Relaxed structures: SrAuBiSe3

One point defect at a time was put into SrAuBiSe3: Se vacancy (next to 2 Au); Bi vacancy. The perfect cell has 24 atoms. Its lattice was held, and the atoms relaxed.

SrAuBiSe3 (P21/m), relaxed in PBEsol:
{"group": "P2_1/m", "cell": {"a": 8.218, "b": 4.064, "c": 9.794, "beta": 111.33}, "sites": [["Au", "2e", 0.3912, 0.25, 0.5012], ["Bi", "2e", 0.4203, 0.25, 0.1618], ["Se", "2e", 0.1601, 0.75, 0.1017], ["Se", "2e", 0.2038, 0.75, 0.5068], ["Se", "2e", 0.324, 0.25, 0.8619], ["Sr", "2e", 0.02, 0.75, 0.7539]]}

A neutral Se vacancy (next to 2 Au) in SrAuBiSe3 (P21/m), 24-atom cell, relaxed in PBEsol:
23
Lattice="0 8.1289 0 -8.1186 0 1.2748 4.9345 -4.0645 8.4604" pbc="T T T"
Se -0.885 1.025 1.099
Se -0.885 5.072 1.099
Bi -2.732 3.048 1.94
Se -4.88 1.01 2.042
Se -4.88 5.086 2.042
Bi -2.616 7.113 2.075
Sr -6.789 3.048 3.333
Sr -6.872 7.113 3.27
Se 0.975 0.87 4.511
Se 0.975 5.226 4.511
Au -0.821 -1.016 4.718
Au -0.243 3.048 4.844
Au -2.367 1.091 4.968
Au -2.367 5.005 4.968
Se -3.885 3.048 5.14
Sr 3.508 1.078 6.418
Sr 3.508 5.019 6.418
Se 1.579 -1.016 7.72
Bi -0.588 -3.062 7.787
Bi -0.588 1.029 7.787
Se 1.579 3.048 7.777
Se -2.481 -1.016 8.511
Se -2.42 3.048 8.654

A neutral Bi vacancy in SrAuBiSe3 (P21/m), 24-atom cell, relaxed in PBEsol:
23
Lattice="0 8.1289 0 -8.1186 0 1.2748 4.9345 -4.0645 8.4604" pbc="T T T"
Se -0.601 1.363 0.76
Se -0.842 5.234 1.121
Bi -2.583 3.304 1.897
Se -4.758 5.153 2.102
Se -4.7 1.028 2.193
Sr -6.77 -0.948 3.233
Sr -6.655 3.16 3.317
Se 0.696 0.973 4.488
Se 0.705 5.073 4.548
Au -0.795 -1.046 4.713
Au -0.769 3.018 4.695
Au -2.53 0.98 4.999
Au -2.532 5.05 5
Se -4.02 3.004 5.183
Se -3.998 -1.046 5.254
Sr 3.37 4.946 6.274
Sr 3.537 0.967 6.5
Se 1.602 -1.042 7.712
Se 1.625 2.978 7.834
Bi -0.375 1.137 7.927
Bi -0.455 -3.177 8.075
Se -2.399 2.986 8.63
Se -2.695 -1.378 8.821
